Relaxed structures: Mo4S3Se2Te3

In Mo4S3Se2Te3, one Te atom in 9 (site 2 of 3) was replaced by Sb, I or Bi. All runs used one cell of 36 atoms, in which the atoms and the lattice relaxed.

Mo4S3Se2Te3 (P3m1), relaxed in PBE+D3(BJ) (GPAW):
{"group": "P3m1", "cell": {"a": 3.302, "c": 25.595}, "sites": [["Mo", "1b", "1/3", "2/3", 0.3659], ["Mo", "1b", "1/3", "2/3", 0.8776], ["Mo", "1c", "2/3", "1/3", 0.1281], ["Mo", "1c", "2/3", "1/3", 0.6178], ["S", "1b", "1/3", "2/3", 0.0695], ["S", "1b", "1/3", "2/3", 0.5593], ["S", "1c", "2/3", "1/3", 0.308], ["Se", "1b", "1/3", "2/3", 0.1938], ["Se", "1b", "1/3", "2/3", 0.6836], ["Te", "1c", "2/3", "1/3", 0.4408], ["Te", "1c", "2/3", "1/3", 0.8039], ["Te", "1c", "2/3", "1/3", 0.9517]]}

Sb substituting for Te (site 2 of 3) in Mo4S3Se2Te3 (P3m1), 1 in 9, relaxed in PBE+D3(BJ) (GPAW):
{"group": "P31m", "cell": {"a": 5.692, "c": 25.708}, "sites": [["Mo", "1a", 0, 0, 0.3829], ["Mo", "1a", 0, 0, 0.8711], ["Mo", "2b", "1/3", "2/3", 0.3831], ["Mo", "2b", "1/3", "2/3", 0.8711], ["Mo", "3c", 0, 0.3333, 0.6342], ["Mo", "3c", 0, 0.3378, 0.1216], ["S", "1a", 0, 0, 0.692], ["S", "2b", "1/3", "2/3", 0.692], ["S", "3c", 0, 0.3332, 0.9297], ["S", "3c", 0, 0.3332, 0.4416], ["Sb", "1a", 0, 0, 0.1989], ["Se", "3c", 0, 0.333, 0.3173], ["Se", "3c", 0, 0.3334, 0.8055], ["Te", "1a", 0, 0, 0.0487], ["Te", "1a", 0, 0, 0.5593], ["Te", "2b", "1/3", "2/3", 0.0468], ["Te", "2b", "1/3", "2/3", 0.1965], ["Te", "2b", "1/3", "2/3", 0.5593]]}

I substituting for Te (site 2 of 3) in Mo4S3Se2Te3 (P3m1), 1 in 9, relaxed in PBE+D3(BJ) (GPAW) (doubtful):
{"group": "P31m", "cell": {"a": 5.723, "c": 25.585}, "sites": [["I", "1a", 0, 0, 0.1972], ["Mo", "1a", 0, 0, 0.383], ["Mo", "1a", 0, 0, 0.8714], ["Mo", "2b", "1/3", "2/3", 0.3829], ["Mo", "2b", "1/3", "2/3", 0.8715], ["Mo", "3c", 0, 0.3333, 0.6343], ["Mo", "3c", 0, 0.3391, 0.1215], ["S", "1a", 0, 0, 0.6921], ["S", "2b", "1/3", "2/3", 0.6921], ["S", "3c", 0, 0.3333, 0.9301], ["S", "3c", 0, 0.3333, 0.4413], ["Se", "3c", 0, 0.3333, 0.8057], ["Se", "3c", 0, 0.3336, 0.3175], ["Te", "1a", 0, 0, 0.0478], ["Te", "1a", 0, 0, 0.5593], ["Te", "2b", "1/3", "2/3", 0.0468], ["Te", "2b", "1/3", "2/3", 0.1966], ["Te", "2b", "1/3", "2/3", 0.5593]]}

Bi substituting for Te (site 2 of 3) in Mo4S3Se2Te3 (P3m1), 1 in 9, relaxed in PBE+D3(BJ) (GPAW):
{"group": "P31m", "cell": {"a": 5.701, "c": 25.788}, "sites": [["Bi", "1a", 0, 0, 0.2026], ["Mo", "1a", 0, 0, 0.3838], ["Mo", "1a", 0, 0, 0.8706], ["Mo", "2b", "1/3", "2/3", 0.3842], ["Mo", "2b", "1/3", "2/3", 0.8706], ["Mo", "3c", 0, 0.3333, 0.6343], ["Mo", "3c", 0, 0.3387, 0.1201], ["S", "1a", 0, 0, 0.692], ["S", "2b", "1/3", "2/3", 0.6919], ["S", "3c", 0, 0.333, 0.4423], ["S", "3c", 0, 0.3331, 0.929], ["Se", "3c", 0, 0.3334, 0.8053], ["Se", "3c", 0, 0.3342, 0.3186], ["Te", "1a", 0, 0, 0.048], ["Te", "1a", 0, 0, 0.5598], ["Te", "2b", "1/3", "2/3", 0.0458], ["Te", "2b", "1/3", "2/3", 0.1947], ["Te", "2b", "1/3", "2/3", 0.5598]]}
